Relaxed structures: In2Ga4As5Sb

The amount of Si in In2Ga4As5Sb was varied, by putting it in place of one As atom (site 3 of 5) in cells of 36 and 12 atoms. In each cell the atoms and the lattice relaxed.

In2Ga4As5Sb (P3m1), relaxed in PBEsol (GPAW):
{"group": "P3m1", "cell": {"a": 4.16, "c": 20.519}, "sites": [["As", "1a", 0, 0, 0.1311], ["As", "1b", "1/3", "2/3", 0.2881], ["As", "1b", "1/3", "2/3", 0.7983], ["As", "1c", "2/3", "1/3", 0.4453], ["As", "1c", "2/3", "1/3", 0.9737], ["Ga", "1a", 0, 0, 0.0109], ["Ga", "1a", 0, 0, 0.4819], ["Ga", "1b", "1/3", "2/3", 0.1678], ["Ga", "1c", "2/3", "1/3", 0.3246], ["In", "1b", "1/3", "2/3", 0.6718], ["In", "1c", "2/3", "1/3", 0.8457], ["Sb", "1a", 0, 0, 0.6107]]}

In2Ga4As5Sb (P3m1), relaxed in r2SCAN+D3(BJ) (GPAW):
{"group": "P3m1", "cell": {"a": 4.141, "c": 20.454}, "sites": [["As", "1a", 0, 0, 0.1314], ["As", "1b", "1/3", "2/3", 0.288], ["As", "1b", "1/3", "2/3", 0.7983], ["As", "1c", "2/3", "1/3", 0.4447], ["As", "1c", "2/3", "1/3", 0.9744], ["Ga", "1a", 0, 0, 0.0116], ["Ga", "1a", 0, 0, 0.4812], ["Ga", "1b", "1/3", "2/3", 0.1681], ["Ga", "1c", "2/3", "1/3", 0.3244], ["In", "1b", "1/3", "2/3", 0.6717], ["In", "1c", "2/3", "1/3", 0.8463], ["Sb", "1a", 0, 0, 0.6098]]}

Si substituting for As (site 3 of 5) in In2Ga4As5Sb (P3m1), 6.67% Si, spin-polarized, relaxed in r2SCAN (VASP):
{"group": "P31m", "cell": {"a": 7.164, "c": 20.637}, "sites": [["As", "1a", 0, 0, 0.9754], ["As", "2b", "1/3", "2/3", 0.4448], ["As", "2b", "1/3", "2/3", 0.9752], ["As", "3c", 0, 0.333, 0.1316], ["As", "3c", 0, 0.6671, 0.7989], ["As", "3c", 0, 0.6672, 0.2878], ["Ga", "1a", 0, 0, 0.3276], ["Ga", "2b", "1/3", "2/3", 0.3251], ["Ga", "3c", 0, 0.3248, 0.4758], ["Ga", "3c", 0, 0.3333, 0.013], ["Ga", "3c", 0, 0.6661, 0.1694], ["In", "1a", 0, 0, 0.848], ["In", "2b", "1/3", "2/3", 0.8476], ["In", "3c", 0, 0.6691, 0.6729], ["Sb", "3c", 0, 0.3359, 0.6071], ["Si", "1a", 0, 0, 0.4438]]}

Si substituting for As (site 3 of 5) in In2Ga4As5Sb (P3m1), 6.67% Si, spin-polarized, relaxed in PBEsol (GPAW):
{"group": "P31m", "cell": {"a": 7.175, "c": 20.571}, "sites": [["As", "1a", 0, 0, 0.9744], ["As", "2b", "1/3", "2/3", 0.4461], ["As", "2b", "1/3", "2/3", 0.9741], ["As", "3c", 0, 0.333, 0.1312], ["As", "3c", 0, 0.6672, 0.7987], ["As", "3c", 0, 0.6673, 0.2884], ["Ga", "1a", 0, 0, 0.3279], ["Ga", "2b", "1/3", "2/3", 0.3255], ["Ga", "3c", 0, 0.3258, 0.4773], ["Ga", "3c", 0, 0.3334, 0.0115], ["Ga", "3c", 0, 0.6661, 0.1688], ["In", "1a", 0, 0, 0.8472], ["In", "2b", "1/3", "2/3", 0.8466], ["In", "3c", 0, 0.6701, 0.6728], ["Sb", "3c", 0, 0.3368, 0.6081], ["Si", "1a", 0, 0, 0.4453]]}

Si substituting for As (site 3 of 5) in In2Ga4As5Sb (P3m1), 20% Si, relaxed in r2SCAN (VASP):
12
Lattice="4.1271 0 0 -2.0635 -3.5742 0 0 0 -20.6184" pbc="T T T"
As 2.064 -1.191 -20.116
In 2.064 -1.191 -17.482
As 0 -2.383 -16.466
In 0 -2.383 -13.863
Sb 0 0 -12.445
Ga 0 0 -9.749
Si 2.064 -1.191 -9.193
Ga 2.064 -1.191 -6.766
As 0 -2.383 -5.956
Ga 0 -2.383 -3.509
As 0 0 -2.73
Ga 0 0 -0.278

Si substituting for As (site 3 of 5) in In2Ga4As5Sb (P3m1), 20% Si, relaxed in PBEsol (GPAW):
12
Lattice="4.132 0 0 -2.066 -3.5785 0 0 0 -20.5472" pbc="T T T"
As 2.066 -1.193 -20.025
In 2.066 -1.193 -17.401
As 0 -2.386 -16.401
In 0 -2.386 -13.808
Sb 0 0 -12.417
Ga 0 0 -9.737
Si 2.066 -1.193 -9.193
Ga 2.066 -1.193 -6.753
As 0 -2.386 -5.951
Ga 0 -2.386 -3.492
As 0 0 -2.716
Ga 0 0 -0.253

Si substituting for As (site 3 of 5) in In2Ga4As5Sb (P3m1), 20% Si, relaxed in r2SCAN+D3(BJ) (GPAW):
12
Lattice="4.1118 0 0 -2.0559 -3.5609 0 0 0 -20.5244" pbc="T T T"
As 2.056 -1.187 -20.017
In 2.056 -1.187 -17.399
As 0 -2.374 -16.391
In 0 -2.374 -13.803
Sb 0 0 -12.401
Ga 0 0 -9.722
Si 2.056 -1.187 -9.155
Ga 2.056 -1.187 -6.73
As 0 -2.374 -5.927
Ga 0 -2.374 -3.488
As 0 0 -2.713
Ga 0 0 -0.27
